Relaxed structures from a DFT study of interstitial Ru in In2O3 (Ia-3)

They can include metastable forms and reference structures, such as a clean host or a free molecule. Learned potentials proposed many of the starting structures, and made any amorphous part.

A periodic cell (In32O48Ru, charge +2), relaxed in r2SCAN:
81
Lattice="0 0 -10.1568 0 10.1568 0 10.1568 0 0" pbc="T T T"
In 5.08 10.144 -10.153
O 3.508 1.308 -9.189
O 6.496 3.739 -9.182
O 1.424 6.419 -9.168
O 8.693 8.768 -9.158
Ru 1.246 1.246 -8.917
O 0.973 3.506 -8.854
O 9.258 1.388 -8.796
O 3.746 4.114 -8.757
O 6.062 6.503 -8.814
O 4.133 8.709 -8.793
O 1.365 9.257 -8.775
O 6.42 0.994 -8.739
O 8.832 6.008 -8.736
In 5.067 2.551 -7.948
In 10.139 7.589 -7.94
In 7.952 0.004 -7.596
In 2.214 5.067 -7.611
In 7.254 5.089 -7.616
In 3.022 10.018 -7.483
In 5.121 7.586 -7.251
In 10.018 2.68 -7.141
O 1.308 0.973 -6.656
O 3.745 6.033 -6.511
O 6.427 9.197 -6.5
O 4.114 1.404 -6.417
O 6.034 3.651 -6.418
O 8.762 4.195 -6.432
O 0.98 6.496 -6.423
O 9.198 8.748 -6.425
O 8.71 1.369 -6.03
O 1.405 3.746 -6.048
O 6.517 6.42 -6.038
O 3.729 8.761 -5.967
In 10.145 0.01 -5.083
In 2.553 2.214 -5.096
In 5.089 5.088 -5.075
In 2.547 7.253 -5.074
In 7.622 7.966 -5.074
In 5.114 0.001 -5.049
In 7.587 2.911 -5.042
In 0.002 5.114 -5.048
O 1.426 8.832 -4.155
O 6.504 1.348 -4.101
O 3.652 3.745 -4.129
O 8.725 6.431 -4.105
O 3.74 0.98 -3.666
O 0.995 1.424 -3.744
O 9.198 3.663 -3.736
O 1.349 6.061 -3.659
O 4.126 6.516 -3.742
O 6.058 8.725 -3.732
O 6.421 4.125 -3.646
O 8.821 9.207 -3.64
In 5.09 2.546 -2.909
In 10.154 7.607 -2.932
In 2.912 5.12 -2.576
In 2.223 10.138 -2.573
In 7.231 10.153 -2.556
In 7.966 5.088 -2.541
In 0.005 2.565 -2.211
In 5.089 7.622 -2.197
O 8.769 1.003 -1.469
O 1.369 4.133 -1.454
O 4.196 3.729 -1.401
O 6.432 6.057 -1.437
O 1.005 8.691 -1.395
O 3.739 9.198 -1.414
O 6.009 1.426 -1.331
O 9.208 6.522 -1.342
O 8.749 3.738 -0.965
O 3.664 6.427 -0.965
O 6.523 8.82 -0.955
O 1.389 1.365 -0.906
In 9.903 9.9 -0.261
In 2.68 3.022 -0.144
In 7.591 2.222 -0.023
In 0.01 5.08 -0.019
In 5.115 5.114 -0.005
In 7.607 7.23 -0.009
In 2.566 7.952 -0.002

A periodic cell (In32O48Ru, charge +4, atomic moments summing to 1.9 μB), relaxed in r2SCAN:
81
Lattice="0 0 -10.1568 0 10.1568 0 10.1568 0 0" pbc="T T T"
O 3.329 1.29 -9.167
O 6.483 3.735 -9.177
O 1.413 6.41 -9.163
O 8.689 8.739 -9.148
Ru 1.21 1.21 -8.955
O 0.997 3.321 -8.87
O 6.412 0.999 -8.751
O 9.357 1.333 -8.829
O 3.738 4.096 -8.758
O 8.833 5.964 -8.752
O 6.057 6.507 -8.815
O 4.097 8.707 -8.798
O 1.333 9.357 -8.829
In 5.077 2.57 -7.916
In 10.092 7.532 -7.921
In 2.248 5.077 -7.592
In 7.235 5.093 -7.612
In 7.93 10.132 -7.601
In 3.052 9.977 -7.445
In 5.125 7.578 -7.25
In 9.975 2.724 -7.116
O 1.291 1 -6.852
O 3.76 6.034 -6.506
O 6.415 9.197 -6.504
O 4.093 1.402 -6.425
O 6.034 3.655 -6.403
O 8.746 4.217 -6.422
O 0.986 6.482 -6.427
O 9.199 8.75 -6.432
O 8.711 1.366 -6.068
O 1.402 3.736 -6.069
O 6.52 6.423 -6.041
O 3.738 8.748 -5.948
In 10.112 0.006 -5.082
In 2.571 2.248 -5.085
In 5.105 5.104 -5.058
In 2.551 7.235 -5.069
In 7.611 7.96 -5.069
In 5.121 0 -5.045
In 7.578 2.913 -5.037
In 0.001 5.118 -5.04
O 1.41 8.832 -4.199
O 6.507 1.347 -4.107
O 3.656 3.76 -4.128
O 8.722 6.429 -4.112
O 1 1.412 -3.751
O 3.736 0.987 -3.68
O 9.197 3.658 -3.748
O 1.348 6.055 -3.655
O 4.122 6.52 -3.739
O 6.05 8.721 -3.734
O 6.424 4.122 -3.642
O 8.815 9.211 -3.634
In 10.145 7.594 -2.958
In 5.094 2.551 -2.927
In 2.913 5.125 -2.583
In 7.96 5.095 -2.552
In 2.243 10.089 -2.633
In 7.204 10.144 -2.569
In 10.131 2.561 -2.232
In 5.095 7.61 -2.203
O 8.742 1.011 -1.472
O 1.367 4.091 -1.452
O 4.217 3.739 -1.415
O 6.43 6.05 -1.442
O 1.013 8.692 -1.422
O 3.73 9.197 -1.414
O 5.966 1.41 -1.332
O 9.213 6.528 -1.347
O 8.749 3.73 -0.966
O 3.659 6.414 -0.966
O 6.53 8.814 -0.952
O 1.333 1.332 -0.796
In 9.805 9.805 -0.353
In 2.726 3.05 -0.181
In 7.532 2.242 -0.072
In 0.006 5.079 -0.049
In 5.119 5.122 -0.005
In 7.595 7.202 -0.018
In 2.562 7.929 -0.031
In 5.081 10.112 -0.001

A periodic cell (In32O48Ru, charge +3, atomic moments summing to 1 μB), relaxed in r2SCAN:
81
Lattice="0 0 -10.1568 0 10.1568 0 10.1568 0 0" pbc="T T T"
In 5.083 10.138 -10.153
O 3.435 1.306 -9.181
O 6.497 3.743 -9.176
O 1.424 6.412 -9.165
O 8.688 8.751 -9.153
Ru 1.233 1.228 -8.949
O 0.989 3.397 -8.85
O 9.305 1.356 -8.795
O 3.747 4.111 -8.755
O 6.065 6.509 -8.81
O 4.125 8.714 -8.793
O 1.354 9.312 -8.803
O 6.418 0.999 -8.739
O 8.839 5.99 -8.736
In 5.075 2.562 -7.934
In 10.125 7.571 -7.933
In 7.954 0 -7.596
In 2.231 5.069 -7.599
In 7.249 5.095 -7.61
In 3.04 10.014 -7.476
In 5.125 7.588 -7.249
In 9.988 2.699 -7.115
O 1.302 0.997 -6.757
O 3.754 6.038 -6.508
O 6.428 9.202 -6.5
O 4.111 1.409 -6.419
O 6.037 3.656 -6.407
O 8.757 4.211 -6.419
O 0.985 6.493 -6.423
O 9.201 8.749 -6.427
O 1.399 3.744 -6.053
O 8.707 1.374 -6.029
O 6.52 6.426 -6.035
O 3.731 8.767 -5.963
In 10.14 0.011 -5.09
In 2.563 2.231 -5.096
In 5.096 5.098 -5.065
In 2.552 7.253 -5.072
In 7.622 7.968 -5.069
In 5.121 0.007 -5.047
In 7.58 2.915 -5.03
In 0.007 5.123 -5.037
O 1.425 8.838 -4.17
O 6.505 1.351 -4.096
O 3.654 3.755 -4.126
O 8.727 6.433 -4.102
O 3.741 0.987 -3.671
O 1.001 1.422 -3.748
O 9.203 3.662 -3.734
O 1.353 6.068 -3.652
O 4.125 6.522 -3.738
O 6.057 8.728 -3.732
O 6.423 4.129 -3.638
O 8.826 9.215 -3.637
In 5.092 2.551 -2.911
In 10.151 7.605 -2.938
In 2.914 5.126 -2.576
In 2.236 10.122 -2.596
In 7.221 10.152 -2.56
In 7.968 5.094 -2.539
In 0.001 2.561 -2.212
In 5.096 7.621 -2.197
O 8.758 1.007 -1.468
O 4.212 3.741 -1.404
O 1.378 4.114 -1.442
O 6.433 6.057 -1.436
O 1.008 8.699 -1.403
O 3.737 9.2 -1.412
O 5.998 1.427 -1.325
O 9.217 6.523 -1.336
O 8.754 3.733 -0.965
O 3.664 6.427 -0.962
O 6.528 8.822 -0.952
O 1.374 1.349 -0.849
In 9.849 9.854 -0.3
In 2.714 3.032 -0.158
In 7.576 2.231 -0.032
In 0.011 5.069 -0.021
In 5.121 5.123 0.001
In 7.604 7.219 -0.011
In 2.567 7.95 -0.007

A periodic cell (In32O48Ru, charge +4, atomic moments summing to 1.9 μB), relaxed in r2SCAN:
81
Lattice="0 0 -10.1568 0 10.1568 0 10.1568 0 0" pbc="T T T"
In 10.102 0.024 -10.123
In 4.984 5.099 -10.136
In 7.542 7.337 -10.103
In 2.5 8.053 -10.112
In 4.996 10.145 -10.124
O 3.607 1.342 -9.147
O 6.65 3.819 -9.105
O 1.344 6.511 -9.117
O 8.679 8.869 -9.113
In 8.905 3.942 -8.856
O 9.119 1.667 -8.767
O 0.861 3.771 -8.813
O 4.078 8.729 -8.776
O 6.366 1.018 -8.721
O 3.672 4.1 -8.716
O 5.925 6.421 -8.654
O 1.283 9.26 -8.679
O 8.526 6.074 -8.548
In 5.002 2.539 -7.931
In 10.111 7.707 -7.865
In 2.881 -0.001 -7.567
In 2.161 5.12 -7.557
In 7.883 0.055 -7.546
Ru 6.993 5.215 -7.522
In 4.983 7.688 -7.18
In 0.153 2.364 -7.058
O 8.681 4.169 -6.606
O 5.987 3.863 -6.513
O 6.366 9.206 -6.455
O 1.393 0.885 -6.368
O 4.109 1.476 -6.368
O 3.687 6.082 -6.444
O 0.904 6.509 -6.383
O 9.136 8.806 -6.366
O 8.721 1.389 -5.999
O 1.366 3.74 -6.005
O 6.522 6.433 -6.035
O 3.598 8.851 -5.982
In 5.025 0.014 -5.017
In 2.535 2.197 -4.993
In 7.584 2.922 -5.046
In 10.097 5.121 -5.03
In 5.007 5.155 -5.011
In 2.472 7.315 -5.022
In 7.592 8.014 -5.035
In 10.116 10.156 -4.985
O 6.47 1.382 -4.112
O 3.64 3.765 -4.114
O 8.677 6.454 -4.066
O 1.385 8.839 -4.049
O 0.925 1.449 -3.7
O 9.117 3.704 -3.686
O 6.375 4.154 -3.672
O 4.073 6.561 -3.701
O 6.001 8.728 -3.706
O 3.697 0.984 -3.601
O 1.282 6.061 -3.571
O 8.764 9.222 -3.606
In 5.032 2.557 -2.901
In 10.105 7.688 -2.881
In 2.922 5.097 -2.574
In 2.152 0.018 -2.495
In 7.876 5.139 -2.517
In 7.2 10.141 -2.545
In 10.101 2.522 -2.192
In 5.014 7.653 -2.147
O 1.403 4.032 -1.514
O 8.74 0.982 -1.398
O 5.911 1.372 -1.379
O 3.679 9.202 -1.388
O 4.123 3.664 -1.314
O 6.367 6.071 -1.322
O 9.111 6.574 -1.299
O 0.898 8.736 -1.285
O 1.342 1.357 -0.916
O 3.539 6.424 -0.916
O 6.445 8.835 -0.912
O 8.755 3.793 -0.843
In 0.428 5.438 -0.445
In 7.414 2.056 -0.139
In 2.538 2.848 -0.014

A periodic cell (In32O48Ru, charge +3, atomic moments summing to 0.9 μB), relaxed in r2SCAN:
81
Lattice="0 0 -10.1568 0 10.1568 0 10.1568 0 0" pbc="T T T"
In 0.015 0.067 -10.151
O 3.643 1.368 -9.198
O 6.47 3.745 -9.242
O 1.446 6.436 -9.173
O 8.6 8.8 -9.044
O 4.068 8.755 -8.862
O 9.194 1.474 -8.821
O 0.976 3.689 -8.809
O 6.173 6.573 -8.778
O 1.331 9.244 -8.759
O 6.396 1.021 -8.747
O 3.761 4.166 -8.746
O 8.773 6.198 -8.571
In 5.03 2.559 -7.975
In 0.232 7.677 -7.895
In 7.31 4.843 -7.663
In 2.881 0.048 -7.637
In 7.942 0.262 -7.569
In 2.213 5.056 -7.597
Ru 7.625 7.632 -7.617
In 0.064 2.546 -7.261
In 4.86 7.584 -7.338
O 6.472 9.069 -6.653
O 1.333 0.939 -6.489
O 8.856 4.082 -6.487
O 3.764 6.016 -6.473
O 9.077 8.688 -6.457
O 4.12 1.416 -6.428
O 6.057 3.629 -6.414
O 1.026 6.506 -6.373
O 6.649 6.461 -6.19
O 3.645 8.824 -6.061
O 8.783 1.359 -5.992
O 1.452 3.734 -6.036
In 5.039 0.007 -5.078
In 2.545 2.189 -5.061
In 5.081 5.035 -5.082
In 0.015 0.026 -5.022
In 7.647 2.89 -5.033
In 0.04 5.06 -5.042
In 2.567 7.282 -5.021
In 7.62 7.932 -4.859
O 6.497 1.329 -4.161
O 3.662 3.734 -4.121
O 1.423 8.826 -4.103
O 8.764 6.398 -4.049
O 4.168 6.496 -3.763
O 6.025 8.763 -3.773
O 3.736 0.968 -3.657
O 0.975 1.446 -3.72
O 9.204 3.654 -3.709
O 6.434 4.123 -3.669
O 1.371 6.055 -3.63
O 8.838 9.196 -3.619
In 5.067 2.541 -2.904
In 0.052 7.612 -2.86
In 7.276 0.063 -2.56
In 2.188 0.037 -2.529
In 7.976 5.04 -2.517
In 2.91 5.066 -2.549
In 0.029 2.562 -2.174
In 5.045 7.648 -2.216
O 6.415 6.063 -1.458
O 8.82 0.98 -1.408
O 6.048 1.448 -1.367
O 4.123 3.658 -1.357
O 1.362 4.134 -1.423
O 3.725 9.204 -1.447
O 9.228 6.497 -1.301
O 0.929 8.765 -1.315
O 1.434 1.37 -0.956
O 3.671 6.434 -0.974
O 6.49 8.863 -1.027
O 8.756 3.775 -0.916
In 7.632 7.327 -0.216
In 5.081 5.079 -0.054
In 2.527 7.978 -0.055
In 5.055 0.042 -0.035
In 7.605 2.214 -0.045
In 2.554 2.915 -0.018
In 0.061 5.095 -0.004

A periodic cell (In32O48Ru, charge +2), relaxed in r2SCAN:
81
Lattice="0 0 -10.1568 0 10.1568 0 10.1568 0 0" pbc="T T T"
In 7.619 7.252 -10.154
In 5.108 5.065 -10.145
In 5.08 10.116 -10.131
O 6.524 3.737 -9.167
O 1.393 6.418 -9.204
O 8.716 8.796 -9.178
O 3.607 1.374 -9.08
O 9.149 1.411 -8.825
O 1.058 3.606 -8.759
O 6.04 6.483 -8.796
O 4.102 8.7 -8.804
O 6.418 0.93 -8.741
O 3.695 4.014 -8.68
O 8.826 6.007 -8.726
O 1.31 9.15 -8.723
In 10.111 7.604 -7.95
In 5.254 2.506 -7.914
Ru 2.536 2.535 -7.601
In 7.274 5.104 -7.587
In 2.221 5.254 -7.629
In 2.85 9.968 -7.571
In 7.95 10.118 -7.614
In 9.967 2.564 -7.286
In 5.115 7.62 -7.25
O 1.378 1.058 -6.528
O 8.803 4.139 -6.458
O 3.759 6.074 -6.477
O 6.401 9.214 -6.472
O 4.015 1.452 -6.443
O 6.073 3.656 -6.374
O 0.968 6.523 -6.397
O 9.186 8.742 -6.404
O 1.453 3.693 -6.122
O 8.702 1.33 -6.034
O 6.51 6.428 -6.022
O 3.677 8.803 -5.995
In 10.116 0.002 -5.053
In 10.146 5.106 -5.068
In 7.62 2.883 -5.02
In 5.091 5.09 -5.044
In 2.548 7.275 -5.029
In 7.607 7.97 -5.045
In 5.067 10.144 -5.026
In 2.506 2.218 -4.879
O 6.485 1.336 -4.094
O 3.656 3.758 -4.06
O 8.727 6.425 -4.101
O 1.407 8.825 -4.126
O 0.929 1.392 -3.715
O 9.215 3.66 -3.735
O 1.339 6.04 -3.651
O 4.113 6.509 -3.706
O 6.034 8.725 -3.708
O 3.738 0.966 -3.612
O 6.43 4.111 -3.625
O 8.799 9.19 -3.634
In 5.105 2.547 -2.861
In 10.137 7.617 -2.88
In 2.885 5.114 -2.514
In 7.972 5.088 -2.527
In 2.184 10.11 -2.531
In 7.252 10.135 -2.513
In 10.12 2.52 -2.184
In 5.089 7.605 -2.161
O 8.796 0.956 -1.419
O 1.331 4.101 -1.433
O 6.427 6.033 -1.407
O 3.73 9.185 -1.393
O 6.007 1.406 -1.309
O 4.139 3.675 -1.33
O 9.191 6.498 -1.335
O 0.956 8.715 -1.338
O 1.411 1.309 -0.986
O 8.742 3.729 -0.949
O 3.661 6.399 -0.918
O 6.499 8.797 -0.942
In 2.564 2.848 -0.166
In 7.603 2.183 -0.025
In 0.003 5.079 -0.017
In 2.52 7.95 -0.015
In 10.136 10.135 0.001

A periodic cell (In64O96Ru, charge +2), relaxed in r2SCAN:
161
Lattice="-10.1568 -10.1568 0 -10.1568 0 -10.1568 0 -10.1568 -10.1568" pbc="T T T"
O -11.628 -11.546 -19.325
Ru -19.078 -19.079 -19.078
O -14.27 -13.819 -18.97
O -16.583 -16.213 -18.92
In -13.049 -15.251 -17.772
In -12.367 -10.161 -17.758
In -15.247 -12.703 -17.438
In -10.307 -7.492 -17.302
O -8.855 -9.201 -16.814
O -16.583 -14.289 -16.676
O -13.901 -11.133 -16.667
O -16.213 -18.921 -16.583
O -14.289 -16.676 -16.583
O -11.132 -11.573 -16.593
O -18.92 -16.584 -16.213
O -13.822 -13.901 -16.214
O -11.614 -8.797 -16.191
In -17.772 -13.049 -15.251
In -10.176 -10.165 -15.25
In -7.62 -7.963 -15.261
In -12.703 -17.438 -15.247
In -15.238 -15.239 -15.239
In -12.714 -12.365 -15.237
O -13.819 -18.969 -14.27
O -16.675 -16.583 -14.289
O -11.589 -13.899 -14.28
O -8.741 -11.494 -14.303
O -13.823 -8.832 -14.268
O -9.19 -8.736 -13.958
O -11.132 -16.667 -13.901
O -16.214 -13.823 -13.901
O -14.28 -11.589 -13.899
O -11.13 -6.51 -13.902
O -13.901 -16.214 -13.822
O -18.969 -14.27 -13.819
O -8.832 -14.268 -13.823
O -11.512 -11.129 -13.827
O -6.427 -9.193 -13.833
In -10.171 -12.696 -13.052
In -15.251 -17.772 -13.049
In -17.438 -15.247 -12.703
In -12.365 -15.238 -12.714
In -13.053 -10.171 -12.696
In -7.962 -10.169 -12.717
In -2.929 -10.166 -12.726
In -12.359 -5.088 -12.693
In -10.16 -17.758 -12.367
In -15.237 -12.715 -12.366
In -5.088 -12.693 -12.359
In -10.164 -7.629 -12.37
O -11.546 -19.325 -11.627
O -8.796 -16.192 -11.614
O -13.898 -14.281 -11.589
O -16.593 -11.133 -11.572
O -6.421 -11.133 -11.593
O -11.515 -9.19 -11.593
O -8.828 -6.053 -11.593
O -11.129 -13.828 -11.512
O -19.324 -11.628 -11.546
O -9.19 -11.592 -11.515
O -14.303 -8.741 -11.494
O -4.123 -8.735 -11.506
O -6.059 -6.511 -11.511
O -11.124 -3.638 -11.497
O -8.745 -8.828 -11.157
O -11.572 -16.594 -11.132
O -16.667 -13.901 -11.132
O -6.51 -13.902 -11.131
O -13.827 -11.512 -11.129
O -3.638 -11.498 -11.124
O -11.592 -6.421 -11.133
In -7.491 -17.302 -10.307
In -10.165 -15.251 -10.176
In -12.696 -13.053 -10.171
In -17.758 -12.367 -10.161
In -7.628 -12.37 -10.165
In -15.25 -10.176 -10.165
In -10.171 -10.171 -10.171
In -5.082 -10.166 -10.161
In -12.717 -7.962 -10.169
In -2.561 -7.948 -10.179
In -7.627 -7.291 -10.171
In -10.161 -5.082 -10.166
In -5.088 -5.092 -10.172
In -12.726 -2.929 -10.166
O -8.735 -13.958 -9.19
O -11.592 -11.516 -9.19
O -16.813 -8.854 -9.201
O -6.502 -8.828 -9.195
O -13.833 -6.428 -9.193
O -3.658 -6.428 -9.196
O -8.751 -3.695 -9.178
O -9.201 -16.815 -8.855
O -14.269 -13.823 -8.832
O -16.192 -11.614 -8.797
O -6.052 -11.593 -8.829
O -3.695 -9.178 -8.751
O -0.9 -8.775 -8.793
O -11.157 -8.746 -8.828
O -9.195 -6.503 -8.828
O -8.795 -0.901 -8.774
O -11.494 -14.303 -8.741
O -8.827 -11.157 -8.746
O -13.958 -9.19 -8.736
O -6.428 -6.056 -8.747
O -11.506 -4.123 -8.736
In -10.169 -12.717 -7.962
In -15.26 -7.621 -7.963
In -5.091 -7.626 -7.966
In -10.18 -2.562 -7.948
In -7.963 -15.261 -7.62
In -12.37 -10.165 -7.628
In -7.29 -10.171 -7.628
In -7.967 -5.091 -7.626
In -2.914 -5.075 -7.636
In -17.303 -10.307 -7.492
In -10.171 -7.628 -7.291
In -5.048 -2.587 -7.263
O -13.901 -11.131 -6.51
O -8.827 -9.195 -6.502
O -11.511 -6.061 -6.51
O -6.43 -4.124 -6.513
O -9.193 -13.833 -6.428
O -11.132 -11.593 -6.421
O -6.056 -8.747 -6.428
O -4.123 -6.512 -6.43
O -1.404 -5.971 -6.442
O -9.197 -3.658 -6.428
O -6.51 -11.511 -6.06
O -11.592 -8.829 -6.052
O -8.747 -6.429 -6.056
O -3.651 -3.753 -6.045
O -6.442 -1.405 -5.971
In -12.693 -12.359 -5.088
In -10.166 -10.161 -5.082
In -5.092 -10.172 -5.089
In -7.626 -7.967 -5.091
In -10.172 -5.089 -5.092
In -5.089 -5.089 -5.089
In -0.005 -5.055 -5.051
In -7.636 -2.914 -5.076
In -5.051 -0.005 -5.055
In -2.587 -7.264 -5.048
O -8.735 -11.506 -4.123
O -6.512 -6.43 -4.123
O -1.444 -3.744 -4.104
O -6.045 -3.652 -3.753
O -6.428 -9.196 -3.658
O -9.179 -8.751 -3.694
O -3.752 -6.045 -3.651
O -4.104 -1.443 -3.744
O -11.497 -11.124 -3.638
In -10.165 -12.726 -2.929
In -5.076 -7.636 -2.913
In -7.948 -10.18 -2.561
In -7.263 -5.048 -2.587
O -5.97 -6.442 -1.404
O -3.743 -4.104 -1.444
O -8.774 -8.794 -0.899
In -0.258 -0.259 -0.258
In -5.055 -5.051 -0.005

A periodic cell (In64O96Ru, charge +4, atomic moments summing to 1.9 μB), relaxed in r2SCAN:
161
Lattice="-10.1568 -10.1568 0 -10.1568 0 -10.1568 0 -10.1568 -10.1568" pbc="T T T"
In -15.194 -15.192 -20.309
O -11.629 -11.565 -19.301
Ru -19.107 -19.104 -19.11
O -14.264 -13.815 -18.956
O -16.574 -16.219 -18.899
In -13.04 -15.246 -17.755
In -12.368 -10.174 -17.746
In -15.237 -12.693 -17.43
In -10.326 -7.442 -17.261
O -8.861 -9.16 -17.021
O -16.555 -14.278 -16.658
O -13.892 -11.129 -16.656
O -16.225 -18.903 -16.576
O -14.28 -16.659 -16.555
O -11.111 -11.556 -16.593
O -18.905 -16.576 -16.223
O -13.804 -13.889 -16.207
O -11.597 -8.788 -16.211
In -15.195 -20.31 -15.195
In -12.694 -17.43 -15.237
In -20.31 -15.194 -15.192
In -15.213 -15.212 -15.213
In -17.755 -13.04 -15.245
In -12.711 -12.359 -15.22
In -10.184 -10.163 -15.238
In -7.588 -7.917 -15.237
O -13.817 -18.956 -14.264
O -16.659 -16.554 -14.278
O -11.578 -13.89 -14.275
O -8.739 -11.479 -14.318
O -13.805 -8.829 -14.265
O -9.178 -8.722 -14.013
O -11.129 -16.656 -13.892
O -16.207 -13.804 -13.889
O -14.276 -11.577 -13.89
O -11.118 -6.511 -13.907
O -13.889 -16.207 -13.804
O -18.957 -14.263 -13.815
O -8.83 -14.264 -13.804
O -11.507 -11.12 -13.824
O -6.425 -9.175 -13.831
In -15.246 -17.754 -13.04
In -10.166 -12.69 -13.049
In -17.43 -15.236 -12.693
In -12.36 -15.219 -12.712
In -13.05 -10.166 -12.69
In -7.951 -10.17 -12.721
In -2.943 -10.162 -12.733
In -12.355 -5.082 -12.69
In -10.178 -17.746 -12.367
In -15.22 -12.711 -12.36
In -5.083 -12.69 -12.355
In -10.161 -7.623 -12.373
O -11.562 -19.306 -11.622
O -8.788 -16.216 -11.596
O -13.891 -14.275 -11.578
O -19.307 -11.62 -11.562
O -16.594 -11.113 -11.559
O -6.412 -11.136 -11.595
O -11.516 -9.181 -11.592
O -8.824 -6.047 -11.591
O -11.12 -13.825 -11.507
O -9.181 -11.591 -11.516
O -14.317 -8.737 -11.481
O -4.139 -8.738 -11.507
O -6.057 -6.502 -11.502
O -11.114 -3.618 -11.487
O -8.745 -8.824 -11.174
O -11.559 -16.594 -11.113
O -16.656 -13.892 -11.129
O -6.512 -13.907 -11.117
O -13.824 -11.507 -11.121
O -3.618 -11.488 -11.114
O -11.596 -6.412 -11.136
In -7.443 -17.252 -10.313
In -10.165 -15.239 -10.182
In -12.691 -13.049 -10.166
In -17.747 -12.366 -10.175
In -7.624 -12.372 -10.161
In -15.239 -10.182 -10.164
In -10.171 -10.171 -10.171
In -5.08 -10.172 -10.156
In -12.72 -7.951 -10.17
In -2.605 -7.925 -10.211
In -7.622 -7.289 -10.169
In -10.157 -5.08 -10.172
In -5.088 -5.083 -10.164
In -12.735 -2.944 -10.162
O -8.724 -14.009 -9.178
O -11.591 -11.516 -9.182
O -16.991 -8.863 -9.172
O -6.488 -8.825 -9.189
O -13.832 -6.424 -9.176
O -3.659 -6.416 -9.187
O -8.758 -3.642 -9.164
O -9.17 -17 -8.86
O -14.265 -13.805 -8.83
O -16.208 -11.602 -8.792
O -6.047 -11.591 -8.824
O -3.643 -9.163 -8.757
O -0.787 -8.827 -8.813
O -11.171 -8.746 -8.825
O -9.19 -6.486 -8.825
O -8.812 -0.785 -8.828
O -11.481 -14.317 -8.737
O -8.825 -11.172 -8.745
O -14.007 -9.178 -8.723
O -6.427 -6.048 -8.744
O -11.507 -4.139 -8.738
In -10.171 -12.72 -7.951
In -5.091 -7.617 -7.958
In -15.235 -7.589 -7.92
In -10.211 -2.603 -7.925
In -7.921 -15.235 -7.587
In -12.372 -10.161 -7.623
In -7.29 -10.169 -7.621
In -7.959 -5.09 -7.617
In -2.921 -5.06 -7.63
In -17.253 -10.32 -7.455
In -10.169 -7.622 -7.29
In -5.038 -2.588 -7.252
O -13.908 -11.117 -6.512
O -8.825 -9.189 -6.484
O -11.502 -6.058 -6.502
O -6.426 -4.114 -6.507
O -9.177 -13.831 -6.424
O -11.136 -11.596 -6.412
O -6.049 -8.743 -6.426
O -4.115 -6.507 -6.425
O -1.408 -5.938 -6.426
O -9.188 -3.659 -6.416
O -6.502 -11.502 -6.057
O -11.591 -8.824 -6.047
O -8.744 -6.426 -6.047
O -3.648 -3.745 -6.037
O -6.431 -1.404 -5.944
In -12.691 -12.354 -5.082
In -10.173 -10.156 -5.079
In -5.083 -10.164 -5.088
In -7.618 -7.958 -5.089
In -10.165 -5.088 -5.083
In -5.085 -5.084 -5.084
In -7.631 -2.919 -5.061
In -2.588 -7.251 -5.037
O -8.74 -11.507 -4.14
O -6.508 -6.425 -4.113
O -1.444 -3.74 -4.099
O -6.417 -9.187 -3.659
O -6.039 -3.647 -3.745
O -4.1 -1.442 -3.741
O -11.489 -11.113 -3.619
O -9.164 -8.759 -3.637
O -3.746 -6.037 -3.647
In -10.164 -12.733 -2.942
In -5.061 -7.63 -2.919
In -7.924 -10.216 -2.607
In -7.253 -5.038 -2.587
O -5.94 -6.428 -1.403
O -3.742 -4.099 -1.443
O -8.832 -8.812 -0.769
In -0.355 -0.353 -0.343
